Relaxed structures: NiClI

Biaxial strain was applied to a sheet of NiClI in its plane. Positive strain is tensile. Only the atoms relaxed in the strained cells.

A sheet of NiClI, -1.2% biaxial strain in its plane, spin-polarized, relaxed in PBEsol (Quantum ESPRESSO):
3
Lattice="3.6174 0 0 -1.8087 3.1328 0 0 0 15.8131" pbc="T T F"
Cl 1.809 1.044 6.518
Ni 0 0 7.722
I 0 2.089 9.316

A sheet of NiClI, +1.2% biaxial strain in its plane, spin-polarized, relaxed in PBEsol (Quantum ESPRESSO):
3
Lattice="3.7053 0 0 -1.8526 3.2089 0 0 0 15.8131" pbc="T T F"
Cl 1.853 1.07 6.547
Ni 0 0 7.735
I 0 2.139 9.275

A sheet of NiClI, +2.4% biaxial strain in its plane, spin-polarized, relaxed in PBEsol (Quantum ESPRESSO):
3
Lattice="3.7492 0 0 -1.8746 3.2469 0 0 0 15.8131" pbc="T T F"
Cl 1.875 1.082 6.561
Ni 0 0 7.74
I 0 2.165 9.255
